Relaxed structures: FeSO4

In FeSO4, one Fe atom in 8 was replaced by Li, Al or Ga. All runs used one cell of 48 atoms, in which the atoms and the lattice relaxed.

FeSO4 (Pnma), spin-polarized, relaxed in r2SCAN:
{"group": "Pnma", "cell": {"a": 8.713, "b": 6.78, "c": 4.798}, "sites": [["Fe", "4a", 0, 0, 0], ["O", "4c", 0.1205, 0.25, 0.7664], ["O", "4c", 0.1506, 0.75, 0.9675], ["O", "8d", 0.1251, 0.0696, 0.3346], ["S", "4c", 0.1775, 0.25, 0.4751]]}

Li substituting for Fe in FeSO4 (Pnma), 1 in 8, spin-polarized, relaxed in r2SCAN:
{"group": "P-1", "cell": {"a": 8.175, "b": 8.258, "c": 8.707, "alpha": 90.23, "beta": 90.03, "gamma": 108.63}, "sites": [["Fe", "1a", 0, 0, 0], ["Fe", "1e", 0.5, 0.5, 0], ["Fe", "1g", 0, 0.5, 0.5], ["Fe", "2i", 0.248, 0.2449, 0.5006], ["Fe", "2i", 0.2539, 0.7529, 0.002], ["Li", "1f", 0.5, 0, 0.5], ["O", "2i", 0.009, 0.2576, 0.6204], ["O", "2i", 0.0108, 0.7572, 0.8783], ["O", "2i", 0.1116, 0.0487, 0.3724], ["O", "2i", 0.1151, 0.5493, 0.1246], ["O", "2i", 0.1422, 0.8911, 0.1503], ["O", "2i", 0.1437, 0.394, 0.349], ["O", "2i", 0.2019, 0.1331, 0.8796], ["O", "2i", 0.2044, 0.6322, 0.6222], ["O", "2i", 0.2983, 0.3663, 0.1232], ["O", "2i", 0.3014, 0.8714, 0.3775], ["O", "2i", 0.3536, 0.6024, 0.8505], ["O", "2i", 0.3542, 0.1062, 0.6511], ["O", "2i", 0.3823, 0.4446, 0.6265], ["O", "2i", 0.3855, 0.9509, 0.874], ["O", "2i", 0.4848, 0.25, 0.3731], ["O", "2i", 0.4899, 0.7428, 0.1211], ["S", "2i", 0.1367, 0.3887, 0.1769], ["S", "2i", 0.1409, 0.8882, 0.3243], ["S", "2i", 0.3624, 0.111, 0.8204], ["S", "2i", 0.3655, 0.6087, 0.6773]]}

Li substituting for Fe in FeSO4 (Pnma), 1 in 8, spin-polarized, relaxed in PBEsol:
{"group": "P-1", "cell": {"a": 8.132, "b": 8.228, "c": 8.692, "alpha": 90.23, "beta": 90.04, "gamma": 108.05}, "sites": [["Fe", "1a", 0, 0, 0], ["Fe", "1e", 0.5, 0.5, 0], ["Fe", "1g", 0, 0.5, 0.5], ["Fe", "2i", 0.2459, 0.2466, 0.5017], ["Fe", "2i", 0.2543, 0.7533, 0.0024], ["Li", "1f", 0.5, 0, 0.5], ["O", "2i", 0.0098, 0.2571, 0.6197], ["O", "2i", 0.0112, 0.757, 0.8794], ["O", "2i", 0.1115, 0.051, 0.3736], ["O", "2i", 0.1144, 0.5516, 0.1236], ["O", "2i", 0.1429, 0.8925, 0.1492], ["O", "2i", 0.1441, 0.395, 0.3498], ["O", "2i", 0.1999, 0.1341, 0.8815], ["O", "2i", 0.2032, 0.6326, 0.6209], ["O", "2i", 0.3003, 0.3662, 0.1223], ["O", "2i", 0.3029, 0.8699, 0.378], ["O", "2i", 0.352, 0.1058, 0.6505], ["O", "2i", 0.3532, 0.602, 0.8517], ["O", "2i", 0.3838, 0.4426, 0.6264], ["O", "2i", 0.3857, 0.9489, 0.8745], ["O", "2i", 0.4834, 0.2503, 0.3736], ["O", "2i", 0.4897, 0.7429, 0.1201], ["S", "2i", 0.1369, 0.3895, 0.176], ["S", "2i", 0.1414, 0.8891, 0.3249], ["S", "2i", 0.3615, 0.1107, 0.8211], ["S", "2i", 0.366, 0.6084, 0.6769]]}

Al substituting for Fe in FeSO4 (Pnma), 1 in 8, spin-polarized, relaxed in r2SCAN:
{"group": "P-1", "cell": {"a": 8.208, "b": 8.342, "c": 8.663, "alpha": 90.2, "beta": 90.08, "gamma": 109.42}, "sites": [["Al", "1g", 0, 0.5, 0.5], ["Fe", "1a", 0, 0, 0], ["Fe", "1e", 0.5, 0.5, 0], ["Fe", "1f", 0.5, 0, 0.5], ["Fe", "2i", 0.2485, 0.75, 0.9962], ["Fe", "2i", 0.259, 0.2535, 0.5041], ["O", "2i", 0.0468, 0.6143, 0.1212], ["O", "2i", 0.0523, 0.1202, 0.3827], ["O", "2i", 0.092, 0.3676, 0.6396], ["O", "2i", 0.1002, 0.8467, 0.8429], ["O", "2i", 0.1199, 0.6916, 0.6129], ["O", "2i", 0.1292, 0.2016, 0.8543], ["O", "2i", 0.2126, 0.5074, 0.3836], ["O", "2i", 0.237, 0.992, 0.1184], ["O", "2i", 0.2581, 0.9956, 0.6182], ["O", "2i", 0.2622, 0.5075, 0.8657], ["O", "2i", 0.3611, 0.8078, 0.3658], ["O", "2i", 0.3625, 0.2963, 0.1214], ["O", "2i", 0.3767, 0.6319, 0.1512], ["O", "2i", 0.393, 0.1437, 0.3476], ["O", "2i", 0.4538, 0.8828, 0.8786], ["O", "2i", 0.4752, 0.3888, 0.617], ["S", "2i", 0.1063, 0.8553, 0.6711], ["S", "2i", 0.1097, 0.3647, 0.8152], ["S", "2i", 0.371, 0.6419, 0.3223], ["S", "2i", 0.3847, 0.1379, 0.1755]]}

Al substituting for Fe in FeSO4 (Pnma), 1 in 8, spin-polarized, relaxed in PBEsol:
{"group": "P-1", "cell": {"a": 7.975, "b": 8.213, "c": 8.749, "alpha": 89.95, "beta": 89.95, "gamma": 73.48}, "sites": [["Al", "1g", 0, 0.5, 0.5], ["Fe", "1a", 0, 0, 0], ["Fe", "1e", 0.5, 0.5, 0], ["Fe", "1f", 0.5, 0, 0.5], ["Fe", "2i", 0.2418, 0.2386, 0.006], ["Fe", "2i", 0.2651, 0.7721, 0.5139], ["O", "2i", 0.0452, 0.3874, 0.1222], ["O", "2i", 0.0607, 0.887, 0.3844], ["O", "2i", 0.0839, 0.1631, 0.8436], ["O", "2i", 0.0991, 0.6383, 0.6388], ["O", "2i", 0.118, 0.3121, 0.6134], ["O", "2i", 0.1388, 0.8052, 0.8557], ["O", "2i", 0.212, 0.4899, 0.3807], ["O", "2i", 0.2386, 0.0025, 0.1242], ["O", "2i", 0.2557, 0.0097, 0.6271], ["O", "2i", 0.2681, 0.497, 0.8639], ["O", "2i", 0.3505, 0.1869, 0.3707], ["O", "2i", 0.3602, 0.6979, 0.1196], ["O", "2i", 0.3809, 0.358, 0.1531], ["O", "2i", 0.4095, 0.8472, 0.3443], ["O", "2i", 0.4466, 0.1146, 0.886], ["O", "2i", 0.4705, 0.6147, 0.6142], ["S", "2i", 0.098, 0.1484, 0.6728], ["S", "2i", 0.1166, 0.6385, 0.8147], ["S", "2i", 0.3692, 0.3533, 0.3244], ["S", "2i", 0.3908, 0.8575, 0.173]]}

Ga substituting for Fe in FeSO4 (Pnma), 1 in 8, spin-polarized, relaxed in r2SCAN:
{"group": "P-1", "cell": {"a": 8.24, "b": 8.341, "c": 8.691, "alpha": 90.13, "beta": 90.11, "gamma": 109.4}, "sites": [["Fe", "1a", 0, 0, 0], ["Fe", "1e", 0.5, 0.5, 0], ["Fe", "1f", 0.5, 0, 0.5], ["Fe", "2i", 0.2499, 0.7514, 0.9978], ["Fe", "2i", 0.258, 0.2532, 0.5018], ["Ga", "1g", 0, 0.5, 0.5], ["O", "2i", 0.048, 0.6149, 0.1233], ["O", "2i", 0.0501, 0.1206, 0.3817], ["O", "2i", 0.0953, 0.3623, 0.6418], ["O", "2i", 0.1026, 0.8505, 0.8447], ["O", "2i", 0.1274, 0.6949, 0.6184], ["O", "2i", 0.1294, 0.2017, 0.86], ["O", "2i", 0.2209, 0.501, 0.3822], ["O", "2i", 0.2382, 0.9923, 0.1187], ["O", "2i", 0.259, 0.9993, 0.6195], ["O", "2i", 0.2602, 0.5074, 0.8683], ["O", "2i", 0.3614, 0.8037, 0.3691], ["O", "2i", 0.3641, 0.2969, 0.1225], ["O", "2i", 0.3803, 0.6342, 0.1511], ["O", "2i", 0.3919, 0.1424, 0.3478], ["O", "2i", 0.4536, 0.8828, 0.8772], ["O", "2i", 0.4689, 0.3876, 0.6197], ["S", "2i", 0.109, 0.8582, 0.6734], ["S", "2i", 0.1097, 0.3639, 0.8177], ["S", "2i", 0.3758, 0.6406, 0.322], ["S", "2i", 0.3853, 0.1378, 0.176]]}

Ga substituting for Fe in FeSO4 (Pnma), 1 in 8, spin-polarized, relaxed in PBEsol:
{"group": "P-1", "cell": {"a": 8.027, "b": 8.2, "c": 8.771, "alpha": 90.0, "beta": 90.0, "gamma": 106.68}, "sites": [["Fe", "1a", 0, 0, 0], ["Fe", "1e", 0.5, 0.5, 0], ["Fe", "1f", 0.5, 0, 0.5], ["Fe", "2i", 0.2437, 0.7605, 0.0056], ["Fe", "2i", 0.2636, 0.2333, 0.5099], ["Ga", "1g", 0, 0.5, 0.5], ["O", "2i", 0.0469, 0.6133, 0.1239], ["O", "2i", 0.0575, 0.115, 0.3841], ["O", "2i", 0.0879, 0.8416, 0.845], ["O", "2i", 0.1013, 0.356, 0.6417], ["O", "2i", 0.128, 0.6915, 0.6188], ["O", "2i", 0.1389, 0.1956, 0.8625], ["O", "2i", 0.2201, 0.5014, 0.3789], ["O", "2i", 0.2399, 0.9964, 0.1247], ["O", "2i", 0.2568, 0.996, 0.6274], ["O", "2i", 0.2652, 0.5042, 0.8671], ["O", "2i", 0.3513, 0.8077, 0.3734], ["O", "2i", 0.3626, 0.3021, 0.121], ["O", "2i", 0.3835, 0.6427, 0.1524], ["O", "2i", 0.4072, 0.1506, 0.3454], ["O", "2i", 0.4466, 0.8862, 0.8837], ["O", "2i", 0.4655, 0.3864, 0.6174], ["S", "2i", 0.1022, 0.8551, 0.6745], ["S", "2i", 0.1158, 0.3609, 0.8178], ["S", "2i", 0.3736, 0.6439, 0.3236], ["S", "2i", 0.3912, 0.1414, 0.174]]}
